Relaxed structures: Cu2HgSiTe4

In Cu2HgSiTe4, one Hg atom in 5 was replaced by Hf or Re. All runs used one cell of 40 atoms, in which the atoms and the lattice relaxed.

Cu2HgSiTe4 (I-42m), relaxed in r2SCAN+D3(BJ):
{"group": "I-42m", "cell": {"a": 6.109, "c": 11.779}, "sites": [["Cu", "4d", 0, 0.5, 0.25], ["Hg", "2a", 0, 0, 0], ["Si", "2b", 0, 0, 0.5], ["Te", "8i", 0.2293, 0.2293, 0.3647]]}

Cu2HgSiTe4 (I-42m), relaxed in PBEsol0:
{"group": "I-42m", "cell": {"a": 6.056, "c": 11.81}, "sites": [["Cu", "4d", 0, 0.5, 0.25], ["Hg", "2a", 0, 0, 0], ["Si", "2b", 0, 0, 0.5], ["Te", "8i", 0.2297, 0.2297, 0.3664]]}

Hf substituting for Hg in Cu2HgSiTe4 (I-42m), 1 in 5, spin-polarized, relaxed in r2SCAN:
{"group": "I-4", "cell": {"a": 13.817, "c": 11.812}, "sites": [["Cu", "2c", 0, 0.5, 0.25], ["Cu", "2d", 0, 0.5, 0.75], ["Cu", "8g", 0.0968, 0.2005, 0.2482], ["Cu", "8g", 0.1014, 0.1991, 0.7494], ["Hf", "2a", 0, 0, 0], ["Hg", "8g", 0.1009, 0.7004, 0.501], ["Si", "2b", 0, 0, 0.5], ["Si", "8g", 0.1022, 0.6975, 0.0019], ["Te", "8g", 0.0372, 0.3471, 0.1345], ["Te", "8g", 0.0462, 0.8622, 0.3659], ["Te", "8g", 0.0528, 0.8421, 0.8686], ["Te", "8g", 0.0617, 0.3536, 0.6369], ["Te", "8g", 0.2386, 0.7443, 0.1388]]}

Hf substituting for Hg in Cu2HgSiTe4 (I-42m), 1 in 5, spin-polarized, relaxed in PBEsol:
{"group": "I-4", "cell": {"a": 13.691, "c": 11.721}, "sites": [["Cu", "2c", 0, 0.5, 0.25], ["Cu", "2d", 0, 0.5, 0.75], ["Cu", "8g", 0.0969, 0.2006, 0.2479], ["Cu", "8g", 0.101, 0.1991, 0.7499], ["Hf", "2a", 0, 0, 0], ["Hg", "8g", 0.1011, 0.7009, 0.501], ["Si", "2b", 0, 0, 0.5], ["Si", "8g", 0.1023, 0.6973, 0.0017], ["Te", "8g", 0.0384, 0.3476, 0.1354], ["Te", "8g", 0.0464, 0.8612, 0.3645], ["Te", "8g", 0.0526, 0.8428, 0.867], ["Te", "8g", 0.0602, 0.353, 0.6382], ["Te", "8g", 0.2396, 0.7446, 0.1402]]}

Hf substituting for Hg in Cu2HgSiTe4 (I-42m), 1 in 5, spin-polarized, relaxed in r2SCAN+D3(BJ):
{"group": "I-4", "cell": {"a": 13.738, "c": 11.723}, "sites": [["Cu", "2c", 0, 0.5, 0.25], ["Cu", "2d", 0, 0.5, 0.75], ["Cu", "8g", 0.0969, 0.2005, 0.248], ["Cu", "8g", 0.1011, 0.199, 0.7499], ["Hf", "2a", 0, 0, 0], ["Hg", "8g", 0.101, 0.7006, 0.501], ["Si", "2b", 0, 0, 0.5], ["Si", "8g", 0.1023, 0.6972, 0.0018], ["Te", "8g", 0.0374, 0.3473, 0.1345], ["Te", "8g", 0.0462, 0.862, 0.3656], ["Te", "8g", 0.053, 0.8417, 0.8682], ["Te", "8g", 0.0612, 0.3533, 0.6372], ["Te", "8g", 0.2387, 0.7443, 0.139]]}

Re substituting for Hg in Cu2HgSiTe4 (I-42m), 1 in 5, spin-polarized, relaxed in r2SCAN:
{"group": "I-4", "cell": {"a": 13.624, "c": 11.951}, "sites": [["Cu", "2c", 0, 0.5, 0.25], ["Cu", "2d", 0, 0.5, 0.75], ["Cu", "8g", 0.0974, 0.1977, 0.2474], ["Cu", "8g", 0.0998, 0.1978, 0.7506], ["Hg", "8g", 0.0982, 0.6965, 0.5027], ["Re", "2a", 0, 0, 0], ["Si", "2b", 0, 0, 0.5], ["Si", "8g", 0.1016, 0.7045, 0.0012], ["Te", "8g", 0.0364, 0.3457, 0.1345], ["Te", "8g", 0.0465, 0.8607, 0.3681], ["Te", "8g", 0.0479, 0.8548, 0.8721], ["Te", "8g", 0.0666, 0.3546, 0.6373], ["Te", "8g", 0.2408, 0.7454, 0.1386]]}

Re substituting for Hg in Cu2HgSiTe4 (I-42m), 1 in 5, spin-polarized, relaxed in PBEsol:
{"group": "I-4", "cell": {"a": 13.512, "c": 11.853}, "sites": [["Cu", "2c", 0, 0.5, 0.25], ["Cu", "2d", 0, 0.5, 0.75], ["Cu", "8g", 0.0974, 0.1978, 0.2471], ["Cu", "8g", 0.0995, 0.1981, 0.7505], ["Hg", "8g", 0.099, 0.6969, 0.5023], ["Re", "2a", 0, 0, 0], ["Si", "2b", 0, 0, 0.5], ["Si", "8g", 0.102, 0.7042, 0.0008], ["Te", "8g", 0.0372, 0.3461, 0.1355], ["Te", "8g", 0.0468, 0.8599, 0.3666], ["Te", "8g", 0.0474, 0.8557, 0.8713], ["Te", "8g", 0.0645, 0.354, 0.6382], ["Te", "8g", 0.2418, 0.7456, 0.1402]]}

Re substituting for Hg in Cu2HgSiTe4 (I-42m), 1 in 5, spin-polarized, relaxed in r2SCAN+D3(BJ):
{"group": "I-4", "cell": {"a": 13.54, "c": 11.871}, "sites": [["Cu", "2c", 0, 0.5, 0.25], ["Cu", "2d", 0, 0.5, 0.75], ["Cu", "8g", 0.0975, 0.1979, 0.2476], ["Cu", "8g", 0.0997, 0.198, 0.7505], ["Hg", "8g", 0.0982, 0.6964, 0.5029], ["Re", "2a", 0, 0, 0], ["Si", "2b", 0, 0, 0.5], ["Si", "8g", 0.1016, 0.7048, 0.0008], ["Te", "8g", 0.0365, 0.3457, 0.1345], ["Te", "8g", 0.0467, 0.8604, 0.3681], ["Te", "8g", 0.048, 0.8546, 0.8713], ["Te", "8g", 0.0665, 0.3548, 0.6374], ["Te", "8g", 0.2408, 0.7454, 0.1386]]}
